Hexagonal Eu2Nd3Ge3C from first principles

The starting structure is that of Nd5Ge3C (P63/mcm), with the Nd on one of its sites replaced by Eu.

Method
VASP relaxed the atoms and the lattice in PBE+U, with PBE PAW potentials (C, Ge_d, Nd_3, Eu), a 520 eV cutoff, Gaussian smearing of 0.1 eV, U = 6 eV on Eu f and 4×4×4 k-points along the computed cell's own vectors. The spins are collinear and spin–orbit coupling is left out, so no moment has an orbital part. An atom's moment is the part within a sphere round it, so the atoms' moments needn't add up to the cell's. In a test, a search of spin orders like the one below ended with antiparallel spins for three in four known antiferromagnets, and with parallel ones for seven in eight ferromagnets.

Computing times, on virtual CPUs of a shared server
Method | k-points | Work | Runs | Total CPU time
PBE+U (VASP) | 4×4×4 | 1 cell of 18 atoms, relaxed | 8 | 19 h
A total includes any relaxation, mostly from another method's geometry, and further runs for band edges, spin states, other properties or references, whose cells and meshes can differ.

A machine-learned potential finds that the relaxed structure, once disturbed, distorts and gains about 21 meV per atom or more. The 4f electrons of Nd are frozen in the core, as in Nd³⁺, so no computed moment includes theirs. By Hund's rules the free ion has 3.27 μB, from spin and orbit together, and a crystal's field can lower that. The PBE+U formation energy is against the pure elements, each relaxed by the same method, and has no fitted corrections. In a test on known compounds, such values lay typically 0.05 eV per atom from measured enthalpies, and over 0.18 in one case of ten. It doesn't show whether the crystal is stable against other compounds.

Structure
The crystal is hexagonal (P63/mcm). Its 18-atom cell in fractional coordinates:
a, b, c = 9.057, 9.057, 6.627 Å; α, β, γ = 90°, 90°, 120°
C 0 0 0.5
C 0 0 0
Ge 0.407 0 0.25
Ge 0 0.407 0.25
Ge 0.593 0.593 0.25
Ge 0.593 0 0.75
Ge 0 0.593 0.75
Ge 0.407 0.407 0.75
Nd 0.7785 0 0.25
Nd 0 0.7785 0.25
Nd 0.2215 0.2215 0.25
Nd 0.2215 0 0.75
Nd 0 0.2215 0.75
Nd 0.7785 0.7785 0.75
Eu 0.3333 0.6667 0.5
Eu 0.6667 0.3333 0.5
Eu 0.6667 0.3333 0
Eu 0.3333 0.6667 0

Spin moments in μB, without the 4f electrons of Nd, in the same order of atoms:
PBE+U: 0.00 0.00 0.00 0.00 0.00 0.00 0.00 0.00 0.00 0.00 0.00 0.00 0.00 0.00 6.74 −6.74 −6.74 6.74

Results
Property | Method and value
Net spin moment of the 18-atom cell, without the 4f electrons of Nd | PBE+U gives 0.00 μB
Formation energy | PBE+U gives −0.481 eV/atom
Volume | PBE+U gives 26.15 Å³ per atom

In PBE+U the state given has antiparallel spins that cancel, and no gap or one of under 0.1 eV. Its spins started with sizes of 7 μB on Eu. The crystal was first relaxed from a start with parallel spins, and two other patterns of signs were then tried at that geometry. The lower lay 11 meV per atom of Eu below the first state, so it was relaxed in its turn and is the one given. The first had parallel spins, with a net moment of 28.40 μB for this cell. An order that wasn't tried may lie lower. The relaxation kept the symmetry of the atoms and their starting spins. Any distortions of under 0.02 Å were then averaged out.